Computed properties of HfTi3CN (Amm2)

The starting structure is that of Ti2N (P4_2/mnm), with 1/4 of the Ti replaced by Hf and 1/2 of the N replaced by C in one ordered arrangement.

Method
Quantum ESPRESSO relaxed the cell in PBEsol, with GBRV 1.5 ultrasoft PBEsol pseudopotentials, cutoffs of 45 Ry for the orbitals and 360 Ry for the density, and Gaussian smearing of 0.1 eV. That geometry also served for r2SCAN+rVV10 (VASP). A copy was also relaxed with the machine-learned potential PET-OMAD-S and PBE (VASP).

Computing times, on virtual CPUs of a shared server
Method | k-points | One run
PBEsol (Quantum ESPRESSO) | 11×7×7 | 1.8 min on 4 CPUs
PBE (VASP) | 11×7×7 | not given
r2SCAN+rVV10 (VASP) | 11×7×7 | not given
PET-OMAD-S | n/a | under 1 s on 1 CPU
One run is the wall time to compute the 6-atom cell from scratch, at fixed geometry with those k-points, plus any analysis of its bands, orbitals and charges, which differs between methods.

The density of states is a broadened average over interpolated bands, and can be 20% or more from the value at the Fermi level itself. The formation energy's elemental references include diamond-cubic C. The k-mesh alone can make changes of about 3% in the density of states, so its trend here is hardly resolved.

Properties
Property | Method and value
Formation energy (eV/atom) | PBEsol gives −1.066, PET-OMAD-S gives −1.074, PBE gives −0.982
Volume per atom (Å³) | PBEsol gives 13.22, PET-OMAD-S gives 13.20, PBE gives 13.60
Bulk modulus (GPa) | PET-OMAD-S gives 183
Density of states at E_F (states/eV per atom) | PBEsol gives 0.56, r2SCAN+rVV10 gives 0.50, PBE gives 0.58

It has no band gap in PBEsol, and the states at the Fermi level are mainly Ti d.

Stability
At 0 K, PET-OMAD-S finds no imaginary vibration in a supercell of 48 atoms.

Structure
The crystal is orthorhombic, Amm2 (No. 38), with a = 3.118 Å, b = 6.981 Å, c = 7.285 Å. Its sites are C 2b (1/2, 0, 0.487); N 2a (0, 0, 0.009); Ti 4e (1/2, 0.199, 0.001), 2a (0, 0, 0.295); Hf 2a (0, 0, 0.707).